Relaxed structures: SnMoS4

In SnMoS4, a fraction x of the Mo atoms was replaced by Re. Every composition used one cell of 12 atoms with 2 of these sites, and the atoms and the lattice relaxed.

SnMoS4 (Cm), relaxed in rVV10:
{"group": "Cm", "cell": {"a": 5.953, "b": 3.437, "c": 12.347, "beta": 99.33}, "sites": [["Mo", "2a", 0.0002, 0.5, 0.5011], ["S", "2a", 0.2886, 0, 0.8635], ["S", "2a", 0.2918, 0.5, 0.3769], ["S", "2a", 0.3752, 0.5, 0.6251], ["S", "2a", 0.3781, 0, 0.1357], ["Sn", "2a", 0.0001, 0, 0.9997]]}

SnReS4 (Cm), relaxed in rVV10 (doubtful: the cells may differ in a second way, such as a distortion that only some of them made, so their differences needn't come from the stated change):
{"group": "Cm", "cell": {"a": 6.081, "b": 3.507, "c": 11.928, "beta": 99.79}, "sites": [["Re", "2a", 0.3884, 0, 0.4998], ["S", "2a", 0.0152, 0, 0.3797], ["S", "2a", 0.0953, 0, 0.6198], ["S", "2a", 0.1002, 0.5, 0.1344], ["S", "2a", 0.3445, 0.5, 0.8674], ["Sn", "2a", 0.2224, 0, 0.0009]]}

SnReS4 (Cm), relaxed in r2SCAN+D3(BJ) (doubtful: the cells may differ in a second way, such as a distortion that only some of them made, so their differences needn't come from the stated change):
{"group": "Cm", "cell": {"a": 5.967, "b": 3.449, "c": 12.014, "beta": 99.52}, "sites": [["Re", "2a", 0.1113, 0.5, 0.5002], ["S", "2a", 0.1541, 0, 0.1287], ["S", "2a", 0.4012, 0, 0.8695], ["S", "2a", 0.4058, 0.5, 0.383], ["S", "2a", 0.4838, 0.5, 0.6174], ["Sn", "2a", 0.2777, 0.5, 0.9992]]}
